Relaxed structures: PtPdSi

In PtPdSi, one Si atom in 12 (site 3 of 3) was replaced by Ge or As. All runs used one cell of 36 atoms, in which the atoms and the lattice relaxed.

PtPdSi (Pm), relaxed in r2SCAN:
{"group": "Pm", "cell": {"a": 6.339, "b": 3.58, "c": 6.428, "beta": 117.64}, "sites": [["Pd", "1a", 0.2653, 0, 0.9991], ["Pd", "1a", 0.9915, 0, 0.2614], ["Pd", "1b", 0.6177, 0.5, 0.0244], ["Pt", "1a", 0.7278, 0, 0.7312], ["Pt", "1b", 0.0391, 0.5, 0.6259], ["Pt", "1b", 0.3866, 0.5, 0.3789], ["Si", "1a", 0.3236, 0, 0.6528], ["Si", "1a", 0.6563, 0, 0.3347], ["Si", "1b", 0.9922, 0.5, 0.9916]]}

PtPdSi (Pm), relaxed in HSE06:
{"group": "Pm", "cell": {"a": 6.365, "b": 3.532, "c": 6.467, "beta": 118.65}, "sites": [["Pd", "1a", 0.267, 0, 0.0004], ["Pd", "1a", 0.9941, 0, 0.2632], ["Pd", "1b", 0.6138, 0.5, 0.0143], ["Pt", "1a", 0.7283, 0, 0.7317], ["Pt", "1b", 0.0271, 0.5, 0.6212], ["Pt", "1b", 0.389, 0.5, 0.3809], ["Si", "1a", 0.3245, 0, 0.6571], ["Si", "1a", 0.6615, 0, 0.3366], ["Si", "1b", 0.9946, 0.5, 0.9945]]}

Ge substituting for Si (site 3 of 3) in PtPdSi (Pm), 1 in 12, relaxed in r2SCAN:
36
Lattice="0 7.181 0 6.6594 -3.5905 -0.0403 0.0742 0 -10.8969" pbc="T T T"
Ge 6.673 -1.795 -10.928
Pt 2.632 1.795 -10.86
Pt 2.641 5.386 -10.875
Pd 0.954 -0.045 -9.427
Pd 0.954 3.635 -9.427
Si 3.349 0.001 -9.163
Si 3.349 3.589 -9.163
Pt 5.581 1.795 -8.686
Pt 5.666 -1.795 -8.574
Pd 2.185 1.795 -7.691
Pd 2.22 5.386 -7.666
Si 6.626 0.038 -7.263
Si 6.626 3.552 -7.263
Pd 4.209 0.015 -6.944
Pd 4.209 3.575 -6.944
Pt 1.562 0.003 -5.47
Si 3.292 1.795 -5.466
Pt 1.562 3.588 -5.47
Si 3.318 5.386 -5.467
Pt 5.909 -1.795 -5.448
Pt 5.919 1.795 -5.448
Pd 4.23 0.009 -4.035
Pd 4.23 3.582 -4.035
Si 6.638 -0.002 -3.748
Si 6.638 3.592 -3.748
Pt 2.251 1.795 -3.189
Pt 2.264 5.386 -3.216
Pd 5.51 -1.795 -2.315
Pd 5.49 1.795 -2.275
Si 3.258 -0.008 -1.818
Si 3.258 3.598 -1.818
Pd 0.863 -0.036 -1.501
Pd 0.863 3.627 -1.501
Pt 4.827 0.031 -0.052
Pt 4.827 3.56 -0.052
Si 6.597 1.795 -0.045

Ge substituting for Si (site 3 of 3) in PtPdSi (Pm), 1 in 12, relaxed in PBEsol:
36
Lattice="0 7.0504 0 6.5497 -3.5252 -0.0461 0.0816 0 -11.0611" pbc="T T T"
Pt 2.614 1.763 -11.02
Pt 2.612 5.288 -11.042
Pd 0.96 -0.038 -9.558
Pd 0.96 3.563 -9.558
Si 3.342 -0.009 -9.27
Si 3.342 3.534 -9.27
Pt 5.425 1.763 -8.871
Pt 5.456 -1.763 -8.818
Pd 2.099 1.763 -7.758
Pd 2.121 5.288 -7.731
Si 6.545 0.016 -7.407
Si 6.545 3.509 -7.407
Pd 4.167 0.01 -7.039
Pd 4.167 3.515 -7.039
Pt 1.545 0.007 -5.558
Si 3.275 1.763 -5.555
Pt 1.545 3.518 -5.558
Si 3.286 5.288 -5.554
Pt 5.83 -1.763 -5.536
Pt 5.839 1.763 -5.538
Pd 4.183 0.007 -4.092
Pd 4.183 3.518 -4.092
Si 6.569 -0.002 -3.779
Si 6.569 3.527 -3.779
Pt 2.139 1.763 -3.304
Pt 2.146 5.288 -3.33
Pd 5.344 -1.763 -2.283
Pd 5.338 1.763 -2.259
Si 3.24 -0.006 -1.876
Si 3.24 3.532 -1.876
Pd 0.873 -0.034 -1.519
Pd 0.873 3.559 -1.519
Pt 4.757 0.03 -0.058
Pt 4.757 3.495 -0.058
Ge 6.525 -1.763 -0.048
Si 6.519 1.763 -0.049

Ge substituting for Si (site 3 of 3) in PtPdSi (Pm), 1 in 12, relaxed in HSE06:
36
Lattice="0 7.0698 0 6.5893 -3.5349 -0.0555 0.0975 0 -11.0317" pbc="T T T"
Pt 2.643 1.767 -10.994
Pt 2.646 5.302 -11.006
Pd 0.975 -0.038 -9.539
Pd 0.975 3.573 -9.539
Si 3.365 -0.005 -9.262
Si 3.365 3.54 -9.262
Pt 5.526 -1.767 -8.784
Pt 5.496 1.767 -8.836
Pd 2.135 1.767 -7.749
Pd 2.156 5.302 -7.723
Si 6.585 0.015 -7.392
Si 6.585 3.52 -7.392
Pd 4.196 0.01 -7.031
Pd 4.196 3.525 -7.031
Pt 5.875 -1.767 -5.526
Pt 1.558 0.006 -5.541
Si 3.295 1.767 -5.545
Pt 5.885 1.767 -5.53
Pt 1.558 3.529 -5.541
Si 3.307 5.302 -5.543
Pd 4.21 0.008 -4.095
Pd 4.21 3.526 -4.095
Si 6.604 0.001 -3.789
Si 6.604 3.534 -3.789
Pt 2.181 1.767 -3.28
Pt 2.196 5.302 -3.304
Pd 5.398 -1.767 -2.301
Pd 5.386 1.767 -2.27
Si 3.251 -0.005 -1.871
Si 3.251 3.54 -1.871
Pd 0.876 -0.037 -1.519
Pd 0.876 3.572 -1.519
Ge 6.558 -1.767 -0.058
Pt 4.781 0.031 -0.063
Si 6.551 1.767 -0.056
Pt 4.781 3.504 -0.063

As substituting for Si (site 3 of 3) in PtPdSi (Pm), 1 in 12, relaxed in r2SCAN:
36
Lattice="0 7.1596 0 6.6275 -3.5798 -0.042 0.0756 0 -10.9879" pbc="T T T"
As 6.63 -1.79 -11.024
Pt 2.613 5.37 -10.956
Pt 2.638 1.79 -10.928
Pd 0.956 -0.034 -9.497
Pd 0.956 3.614 -9.497
Si 3.35 -0.006 -9.216
Si 3.35 3.586 -9.216
Pt 5.544 1.79 -8.782
Pt 5.611 -1.79 -8.675
Pd 2.181 1.79 -7.744
Pd 2.188 5.37 -7.728
Si 6.599 0.035 -7.328
Si 6.599 3.545 -7.328
Pd 4.202 0.005 -6.99
Pd 4.202 3.575 -6.99
Pt 5.895 -1.79 -5.477
Pt 1.561 0.001 -5.525
Si 3.289 1.79 -5.515
Pt 5.893 1.79 -5.484
Pt 1.561 3.579 -5.525
Si 3.301 5.37 -5.513
Pd 4.216 0.002 -4.074
Pd 4.216 3.578 -4.074
Si 6.622 -0.004 -3.783
Si 6.622 3.584 -3.783
Pt 2.223 5.37 -3.258
Pt 2.235 1.79 -3.239
Pd 5.458 -1.79 -2.316
Pd 5.457 1.79 -2.279
Si 3.25 -0.011 -1.859
Si 3.25 3.59 -1.859
Pd 0.869 -0.024 -1.519
Pd 0.869 3.603 -1.519
Pt 4.781 0.03 -0.059
Pt 4.781 3.55 -0.059
Si 6.57 1.79 -0.048

As substituting for Si (site 3 of 3) in PtPdSi (Pm), 1 in 12, relaxed in PBEsol:
36
Lattice="0 7.0377 0 6.5477 -3.5189 -0.0403 0.0712 0 -11.1015" pbc="T T T"
Pt 2.604 1.759 -11.062
Pt 2.579 5.278 -11.081
Pd 0.955 -0.026 -9.582
Pd 0.955 3.545 -9.582
Si 3.336 -0.012 -9.284
Si 3.336 3.53 -9.284
Pt 5.436 -1.759 -8.856
Pt 5.419 1.759 -8.907
Pd 2.107 1.759 -7.781
Pd 2.106 5.278 -7.765
Si 6.541 0.014 -7.42
Si 6.541 3.505 -7.42
Pd 4.168 0.002 -7.056
Pd 4.168 3.517 -7.056
Pt 1.547 0.002 -5.58
Si 3.276 1.759 -5.572
Pt 5.832 1.759 -5.552
Pt 1.547 3.516 -5.58
Si 3.281 5.278 -5.57
Pt 5.833 -1.759 -5.545
Pd 4.182 0.001 -4.104
Pd 4.182 3.518 -4.104
Si 6.568 -3.517 -3.795
Si 6.568 -0.002 -3.795
Pt 2.14 1.759 -3.324
Pt 2.13 5.278 -3.339
Pd 5.33 -1.759 -2.278
Pd 5.337 1.759 -2.254
Si 3.238 -0.008 -1.893
Si 3.238 3.527 -1.893
Pd 0.872 -0.023 -1.533
Pd 0.872 3.542 -1.533
Pt 4.732 0.028 -0.053
Pt 4.732 3.491 -0.053
As 6.509 -1.759 -0.044
Si 6.513 1.759 -0.042

As substituting for Si (site 3 of 3) in PtPdSi (Pm), 1 in 12, relaxed in HSE06:
36
Lattice="0 7.0857 0 6.5496 -3.5429 -0.0557 0.0969 0 -11.0833" pbc="T T T"
Pt 2.608 5.314 -11.053
Pt 2.638 1.771 -11.035
Pd 0.969 -0.023 -9.579
Pd 0.969 3.565 -9.579
Si 3.354 -0.012 -9.286
Si 3.354 3.555 -9.286
Pt 5.457 1.771 -8.89
Pt 5.472 -1.771 -8.843
Pd 2.134 1.771 -7.782
Pd 2.131 5.314 -7.772
Si 6.552 0.014 -7.423
Si 6.552 3.529 -7.423
Pd 4.182 -0.001 -7.053
Pd 4.182 3.544 -7.053
Pt 1.562 -0.001 -5.575
Si 3.284 1.771 -5.573
Pt 1.562 3.544 -5.575
Si 3.29 5.314 -5.567
Pt 5.853 -1.771 -5.534
Pt 5.849 1.771 -5.547
Pd 4.186 0.002 -4.115
Pd 4.186 3.541 -4.115
Si 6.577 0 -3.815
Si 6.577 3.543 -3.815
Pt 2.162 1.771 -3.313
Pt 2.156 5.314 -3.317
Pd 5.343 -1.771 -2.297
Pd 5.349 1.771 -2.27
Si 3.235 -0.004 -1.898
Si 3.235 3.547 -1.898
Pd 0.871 -0.019 -1.529
Pd 0.871 3.562 -1.529
As 6.504 -1.771 -0.06
Pt 4.737 0.025 -0.064
Si 6.511 1.771 -0.056
Pt 4.737 3.518 -0.064
